Relaxed structures: WSSe

In WSSe, one S atom in 8 was replaced by N, P or Cl. All runs used one cell of 24 atoms, in which the atoms and the lattice relaxed.

N substituting for S in WSSe (P63mc), 1 in 8, relaxed in r2SCAN+D3(BJ) (VASP):
{"group": "P3m1", "cell": {"a": 6.443, "c": 12.649}, "sites": [["N", "1a", 0, 0, 0.3363], ["S", "1c", "2/3", "1/3", 0.8749], ["S", "3d", 0.0026, 0.5013, 0.3794], ["S", "3d", 0.1671, 0.3342, 0.8749], ["Se", "1a", 0, 0, 0.113], ["Se", "1c", "2/3", "1/3", 0.619], ["Se", "3d", 0.0019, 0.501, 0.1272], ["Se", "3d", 0.1661, 0.3322, 0.6192], ["W", "1a", 0, 0, 0.7545], ["W", "1c", "2/3", "1/3", 0.2607], ["W", "3d", 0.1573, 0.3146, 0.2595], ["W", "3d", 0.5, 0, 0.7537]]}

N substituting for S in WSSe (P63mc), 1 in 8, relaxed in PBE+D3(BJ) (VASP):
{"group": "P3m1", "cell": {"a": 6.412, "c": 12.37}, "sites": [["N", "1a", 0, 0, 0.3393], ["S", "1c", "2/3", "1/3", 0.8794], ["S", "3d", 0.0026, 0.5013, 0.383], ["S", "3d", 0.1672, 0.3345, 0.8793], ["Se", "1a", 0, 0, 0.1091], ["Se", "1c", "2/3", "1/3", 0.615], ["Se", "3d", 0.0019, 0.5009, 0.1223], ["Se", "3d", 0.1659, 0.3319, 0.6151], ["W", "1a", 0, 0, 0.7554], ["W", "1c", "2/3", "1/3", 0.2605], ["W", "3d", 0.158, 0.316, 0.2597], ["W", "3d", 0.5, 0, 0.7544]]}

P substituting for S in WSSe (P63mc), 1 in 8, relaxed in r2SCAN+D3(BJ) (VASP):
{"group": "P3m1", "cell": {"a": 6.494, "c": 12.528}, "sites": [["P", "1a", 0, 0, 0.3786], ["S", "1c", "2/3", "1/3", 0.8732], ["S", "3d", 0.0007, 0.5004, 0.3776], ["S", "3d", 0.1668, 0.3337, 0.8735], ["Se", "1a", 0, 0, 0.1218], ["Se", "1c", "2/3", "1/3", 0.6169], ["Se", "3d", 0.1661, 0.3322, 0.6167], ["Se", "3d", 0.501, 0.0021, 0.1222], ["W", "1a", 0, 0, 0.7523], ["W", "1c", "2/3", "1/3", 0.2578], ["W", "3d", 0.0003, 0.5001, 0.7519], ["W", "3d", 0.166, 0.332, 0.2579]]}

P substituting for S in WSSe (P63mc), 1 in 8, relaxed in PBE+D3(BJ) (VASP):
{"group": "P3m1", "cell": {"a": 6.455, "c": 12.26}, "sites": [["P", "1a", 0, 0, 0.3837], ["S", "1c", "2/3", "1/3", 0.8771], ["S", "3d", 0.0007, 0.5003, 0.3817], ["S", "3d", 0.1669, 0.3338, 0.8775], ["Se", "1a", 0, 0, 0.1178], ["Se", "1c", "2/3", "1/3", 0.6125], ["Se", "3d", 0.1658, 0.3316, 0.6121], ["Se", "3d", 0.5009, 0.0019, 0.1177], ["W", "1a", 0, 0, 0.7527], ["W", "1c", "2/3", "1/3", 0.2582], ["W", "3d", 0.0004, 0.5002, 0.7521], ["W", "3d", 0.1663, 0.3325, 0.2583]]}

Cl substituting for S in WSSe (P63mc), 1 in 8, spin-polarized, relaxed in r2SCAN+D3(BJ) (VASP):
{"group": "P3m1", "cell": {"a": 6.465, "c": 12.721}, "sites": [["Cl", "1a", 0, 0, 0.3806], ["S", "1c", "2/3", "1/3", 0.875], ["S", "3d", 0.1667, 0.3333, 0.875], ["S", "3d", 0.5007, 0.0013, 0.3748], ["Se", "1a", 0, 0, 0.1243], ["Se", "1c", "2/3", "1/3", 0.6209], ["Se", "3d", 0.0005, 0.5003, 0.1178], ["Se", "3d", 0.1667, 0.3334, 0.6211], ["W", "1a", 0, 0, 0.755], ["W", "1c", "2/3", "1/3", 0.2536], ["W", "3d", 0.173, 0.3459, 0.2533], ["W", "3d", 0.5001, 0.0002, 0.7549]]}

Cl substituting for S in WSSe (P63mc), 1 in 8, spin-polarized, relaxed in PBE+D3(BJ) (VASP):
{"group": "P3m1", "cell": {"a": 6.417, "c": 12.464}, "sites": [["Cl", "1a", 0, 0, 0.3856], ["S", "1c", "2/3", "1/3", 0.8798], ["S", "3d", 0.1666, 0.3333, 0.8797], ["S", "3d", 0.5005, 0.0009, 0.378], ["Se", "1a", 0, 0, 0.1164], ["Se", "1c", "2/3", "1/3", 0.6169], ["Se", "3d", 0.0015, 0.5008, 0.1135], ["Se", "3d", 0.1668, 0.3336, 0.6172], ["W", "1a", 0, 0, 0.7558], ["W", "1c", "2/3", "1/3", 0.2534], ["W", "3d", 0.1694, 0.3388, 0.2531], ["W", "3d", 0.5002, 0.0003, 0.7559]]}
